Relaxed structures: TiNb7Al4C4

The amount of Mo in TiNb7Al4C4 was varied, by putting it in place of one Nb atom (site 3 of 7) in cells of 64 and 16 atoms. In each cell the atoms and the lattice relaxed.

TiNb7Al4C4 (P3m1), relaxed in r2SCAN+D3(BJ)-ATM+SOC:
{"group": "P3m1", "cell": {"a": 3.086, "c": 27.822}, "sites": [["Al", "1b", "1/3", "2/3", 0.3741], ["Al", "1b", "1/3", "2/3", 0.8755], ["Al", "1c", "2/3", "1/3", 0.1265], ["Al", "1c", "2/3", "1/3", 0.6247], ["C", "1a", 0, 0, 0.0011], ["C", "1a", 0, 0, 0.2475], ["C", "1a", 0, 0, 0.4993], ["C", "1a", 0, 0, 0.7501], ["Nb", "1b", "1/3", "2/3", 0.0458], ["Nb", "1b", "1/3", "2/3", 0.5441], ["Nb", "1b", "1/3", "2/3", 0.7053], ["Nb", "1c", "2/3", "1/3", 0.2936], ["Nb", "1c", "2/3", "1/3", 0.4545], ["Nb", "1c", "2/3", "1/3", 0.7949], ["Nb", "1c", "2/3", "1/3", 0.9561], ["Ti", "1b", "1/3", "2/3", 0.2069]]}

Mo substituting for Nb (site 3 of 7) in TiNb7Al4C4 (P3m1), 3.57% Mo, relaxed in r2SCAN:
{"group": "P3m1", "cell": {"a": 6.184, "c": 27.85}, "sites": [["Al", "1a", 0, 0, 0.1269], ["Al", "1a", 0, 0, 0.6241], ["Al", "1b", "1/3", "2/3", 0.3742], ["Al", "1b", "1/3", "2/3", 0.8753], ["Al", "3d", 0.324, 0.162, 0.3752], ["Al", "3d", 0.3333, 0.1666, 0.8753], ["Al", "3d", 0.5001, 0.0003, 0.624], ["Al", "3d", 0.5003, 0.0005, 0.1269], ["C", "1c", "2/3", "1/3", 0.0011], ["C", "1c", "2/3", "1/3", 0.2482], ["C", "1c", "2/3", "1/3", 0.4989], ["C", "1c", "2/3", "1/3", 0.7497], ["C", "3d", 0.1667, 0.3333, 0.4985], ["C", "3d", 0.1667, 0.3334, 0.7497], ["C", "3d", 0.1667, 0.3334, 0.0011], ["C", "3d", 0.1671, 0.3342, 0.2481], ["Mo", "1a", 0, 0, 0.4556], ["Nb", "1a", 0, 0, 0.2935], ["Nb", "1a", 0, 0, 0.7947], ["Nb", "1a", 0, 0, 0.956], ["Nb", "1b", "1/3", "2/3", 0.046], ["Nb", "1b", "1/3", "2/3", 0.5434], ["Nb", "1b", "1/3", "2/3", 0.7047], ["Nb", "3d", 0, 0.5, 0.7947], ["Nb", "3d", 0, 0.5, 0.956], ["Nb", "3d", 0.333, 0.1665, 0.5433], ["Nb", "3d", 0.3333, 0.1666, 0.046], ["Nb", "3d", 0.3333, 0.1667, 0.7047], ["Nb", "3d", 0.5001, 0.0003, 0.2946], ["Nb", "3d", 0.5002, 0.0005, 0.4543], ["Ti", "1b", "1/3", "2/3", 0.2077], ["Ti", "3d", 0.3339, 0.167, 0.2076]]}

Mo substituting for Nb (site 3 of 7) in TiNb7Al4C4 (P3m1), 3.57% Mo, relaxed in PBEsol:
{"group": "P3m1", "cell": {"a": 6.156, "c": 27.657}, "sites": [["Al", "1a", 0, 0, 0.1268], ["Al", "1a", 0, 0, 0.6241], ["Al", "1b", "1/3", "2/3", 0.3743], ["Al", "1b", "1/3", "2/3", 0.8754], ["Al", "3d", 0.3251, 0.1625, 0.3752], ["Al", "3d", 0.3333, 0.1666, 0.8754], ["Al", "3d", 0.5001, 0.0001, 0.624], ["Al", "3d", 0.5002, 0.0005, 0.1268], ["C", "1c", "2/3", "1/3", 0.0011], ["C", "1c", "2/3", "1/3", 0.2483], ["C", "1c", "2/3", "1/3", 0.4989], ["C", "1c", "2/3", "1/3", 0.7497], ["C", "3d", 0.1665, 0.3331, 0.4985], ["C", "3d", 0.1667, 0.3334, 0.7497], ["C", "3d", 0.1667, 0.3334, 0.0011], ["C", "3d", 0.1671, 0.3341, 0.2481], ["Mo", "1a", 0, 0, 0.4559], ["Nb", "1a", 0, 0, 0.2933], ["Nb", "1a", 0, 0, 0.7945], ["Nb", "1a", 0, 0, 0.9562], ["Nb", "1b", "1/3", "2/3", 0.0458], ["Nb", "1b", "1/3", "2/3", 0.5432], ["Nb", "1b", "1/3", "2/3", 0.7049], ["Nb", "3d", 0, 0.5, 0.7945], ["Nb", "3d", 0, 0.5, 0.9562], ["Nb", "3d", 0.333, 0.1665, 0.5431], ["Nb", "3d", 0.3333, 0.1667, 0.0458], ["Nb", "3d", 0.3333, 0.1667, 0.7049], ["Nb", "3d", 0.5001, 0.0002, 0.2943], ["Nb", "3d", 0.5003, 0.0005, 0.4544], ["Ti", "1b", "1/3", "2/3", 0.2078], ["Ti", "3d", 0.3338, 0.1669, 0.2077]]}

Mo substituting for Nb (site 3 of 7) in TiNb7Al4C4 (P3m1), 3.57% Mo, relaxed in HSE06:
{"group": "P3m1", "cell": {"a": 6.162, "c": 27.69}, "sites": [["Al", "1a", 0, 0, 0.1265], ["Al", "1a", 0, 0, 0.6241], ["Al", "1b", "1/3", "2/3", 0.3745], ["Al", "1b", "1/3", "2/3", 0.8753], ["Al", "3d", 0.3239, 0.162, 0.3755], ["Al", "3d", 0.3333, 0.1666, 0.8753], ["Al", "3d", 0.5002, 0.0004, 0.624], ["Al", "3d", 0.5005, 0.001, 0.1265], ["C", "1c", "2/3", "1/3", 0.001], ["C", "1c", "2/3", "1/3", 0.2481], ["C", "1c", "2/3", "1/3", 0.4991], ["C", "1c", "2/3", "1/3", 0.7497], ["C", "3d", 0.1667, 0.3334, 0.7497], ["C", "3d", 0.1667, 0.3335, 0.001], ["C", "3d", 0.1669, 0.3339, 0.4986], ["C", "3d", 0.1672, 0.3343, 0.248], ["Mo", "1a", 0, 0, 0.4563], ["Nb", "1a", 0, 0, 0.2934], ["Nb", "1a", 0, 0, 0.7944], ["Nb", "1a", 0, 0, 0.9562], ["Nb", "1b", "1/3", "2/3", 0.0456], ["Nb", "1b", "1/3", "2/3", 0.5432], ["Nb", "1b", "1/3", "2/3", 0.7049], ["Nb", "3d", 0, 0.5, 0.9562], ["Nb", "3d", 0.333, 0.1665, 0.5431], ["Nb", "3d", 0.3333, 0.1666, 0.0456], ["Nb", "3d", 0.3334, 0.1667, 0.705], ["Nb", "3d", 0.5, 0, 0.7944], ["Nb", "3d", 0.5002, 0.0003, 0.2945], ["Nb", "3d", 0.5003, 0.0006, 0.4548], ["Ti", "1b", "1/3", "2/3", 0.208], ["Ti", "3d", 0.3341, 0.167, 0.2078]]}

Mo substituting for Nb (site 3 of 7) in TiNb7Al4C4 (P3m1), 14.3% Mo, relaxed in r2SCAN:
16
Lattice="3.0881 0 0 -1.5441 2.6744 0 0 0 27.693" pbc="T T T"
C 0 0 0.046
Nb 0 1.783 1.294
Al 1.544 0.891 3.552
Ti 0 1.783 5.799
C 0 0 6.929
Nb 1.544 0.891 8.216
Al 0 1.783 10.466
Mo 1.544 0.891 12.584
C 0 0 13.723
Nb 0 1.783 14.979
Al 1.544 0.891 17.223
Nb 0 1.783 19.474
C 0 0 20.724
Nb 1.544 0.891 21.974
Al 0 1.783 24.229
Nb 1.544 0.891 26.485

Mo substituting for Nb (site 3 of 7) in TiNb7Al4C4 (P3m1), 14.3% Mo, relaxed in PBEsol:
16
Lattice="3.0728 0 0 -1.5364 2.6611 0 0 0 27.5242" pbc="T T T"
C 0 0 0.045
Nb 0 1.774 1.28
Al 1.536 0.887 3.529
Ti 0 1.774 5.763
C 0 0 6.884
Nb 1.536 0.887 8.155
Al 0 1.774 10.395
Mo 1.536 0.887 12.513
C 0 0 13.642
Nb 0 1.774 14.885
Al 1.536 0.887 17.124
Nb 0 1.774 19.364
C 0 0 20.602
Nb 1.536 0.887 21.839
Al 0 1.774 24.083
Nb 1.536 0.887 26.328

Mo substituting for Nb (site 3 of 7) in TiNb7Al4C4 (P3m1), 14.3% Mo, relaxed in r2SCAN+D3(BJ)-ATM+SOC:
16
Lattice="3.0793 0 0 -1.5396 2.6667 0 0 0 27.6115" pbc="T T T"
C 0 0 0.046
Nb 0 1.778 1.295
Al 1.54 0.889 3.544
Ti 0 1.778 5.778
C 0 0 6.907
Nb 1.54 0.889 8.193
Al 0 1.778 10.434
Mo 1.54 0.889 12.542
C 0 0 13.684
Nb 0 1.778 14.941
Al 1.54 0.889 17.173
Nb 0 1.778 19.413
C 0 0 20.663
Nb 1.54 0.889 21.913
Al 0 1.778 24.158
Nb 1.54 0.889 26.404

Mo substituting for Nb (site 3 of 7) in TiNb7Al4C4 (P3m1), 14.3% Mo, relaxed in HSE06:
16
Lattice="3.081 0 0 -1.5405 2.6682 0 0 0 27.4886" pbc="T T T"
C 0 0 0.039
Nb 0 1.779 1.268
Al 1.541 0.889 3.517
Ti 0 1.779 5.767
C 0 0 6.879
Nb 1.541 0.889 8.158
Al 0 1.779 10.408
Mo 1.541 0.889 12.509
C 0 0 13.626
Nb 0 1.779 14.864
Al 1.541 0.889 17.094
Nb 0 1.779 19.338
C 0 0 20.566
Nb 1.541 0.889 21.793
Al 0 1.779 24.043
Nb 1.541 0.889 26.295
